Relaxed structures: BaSeS

Films of BaSeS with (010) faces were cut to different thicknesses. Each has the bulk's composition, and bare surfaces. Indices refer to the conventional cell of the ordered crystal (Cc). The in-plane lattice was held at the bulk's, and all atoms relaxed.

The (010) surface of BaSeS (Cc), 4.9 Å film, relaxed in PBE (GPAW):
12
Lattice="9.2922 -0.0013 0 -4.4167 8.4364 0 0 0 16.6489" pbc="T T F"
Se -0.179 1.583 6.472
Se 2.251 5.798 6.469
S 7.203 2.674 7.008
S 0.343 6.89 7.014
Ba 4.828 4.18 8.268
Ba -2.027 8.4 8.276
Ba 0.181 4.18 8.381
Ba 2.619 8.399 8.373
S 2.557 2.674 9.641
S 4.989 6.889 9.635
Se 4.467 1.582 10.177
Se -2.395 5.799 10.18

The (010) surface of BaSeS (Cc), 7.4 Å film, relaxed in PBE (GPAW):
18
Lattice="9.2922 -0.0013 0 -4.4167 8.4364 0 0 0 19.1201" pbc="T T F"
S -1.634 3.381 6.731
Ba -2.306 8.275 6.739
Se 2.073 5.88 6.949
Se -0.612 1.446 7.34
Ba 4.894 4.186 7.913
S 0.329 6.948 7.906
Se 4.216 1.043 8.727
S 5.582 7.03 9.064
Ba 0.221 3.987 9.247
Ba 2.659 8.205 9.873
S 3.144 2.812 10.056
Se -2.638 5.262 10.393
S 7.184 2.729 11.214
Ba -1.961 8.405 11.207
Se 1.825 5.663 11.78
Se -0.364 1.662 12.171
Ba 4.549 4.057 12.381
S 0.804 7.599 12.389

The (010) surface of BaSeS (Cc), 9.9 Å film, relaxed in PBE (GPAW):
24
Lattice="9.2922 -0.0013 0 -4.4167 8.4364 0 0 0 21.5913" pbc="T T F"
S 7.281 3.146 6.779
Se 2.186 5.843 6.776
Ba -2.194 8.305 6.924
Se -0.581 1.418 7.065
S 0.507 7.02 7.745
Ba 4.747 4.25 8.265
Ba 0.166 4.099 8.795
Se 4.028 1.22 9.095
S -3.639 7.127 9.253
Ba 2.673 8.366 9.608
S 2.846 2.771 10.353
Se -2.477 5.484 10.397
S 7.492 2.77 11.238
Se 2.169 5.483 11.195
Ba -1.973 8.367 11.983
S 1.007 7.127 12.338
Se -0.618 1.22 12.497
Ba 4.812 4.099 12.796
Ba 0.101 4.251 13.326
S 5.153 7.02 13.846
Se 4.065 1.418 14.526
Ba 2.453 8.304 14.668
S 2.635 3.147 14.813
Se -2.46 5.843 14.815
